Computed properties of Ta2VC3 (I4/mmm)

This crystal was modelled from Ta2MoC3 (I4/mmm; itself made from TaC by substitution) by replacing Mo by V.

PBE: plane-wave DFT (GPAW), gave the structure
PET-OMat-S: machine-learned potential, relaxed for itself

Computing times, on virtual CPUs of a shared server
Method | k-points | One run
PBE (GPAW) | 11×11×11 | 4.6 min on 2 CPUs
PET-OMat-S | n/a | under 1 s on 1 CPU
One run is the wall time to compute the 6-atom cell from scratch, at fixed geometry with those k-points, plus any analysis of its bands, orbitals and charges, which differs between methods.

The density of states is a broadened average over interpolated bands, and can be 20% or more from the value at the Fermi level itself. The formation energy's elemental references include diamond-cubic C.

Formation energy (eV/atom): PBE gives −0.570, PET-OMat-S gives −0.562
Volume per atom (Å³): PBE gives 10.65, PET-OMat-S gives 10.64
Bulk modulus (GPa): PET-OMat-S gives 304
Density of states at E_F (states/eV per atom): PBE gives 0.41

It has no band gap in PBE, and the states at the Fermi level are mainly V d and Ta d.

At 0 K, PET-OMat-S finds it unstable, with imaginary vibration in a supercell of 24 atoms (down to 156i cm⁻¹).

Tetragonal, I4/mmm (No. 139), with a = 3.109 Å, c = 13.230 Å
C 2a (0, 0, 0), 4e (0, 0, 0.3350)
V 2b (0, 0, 1/2)
Ta 4e (0, 0, 0.1607)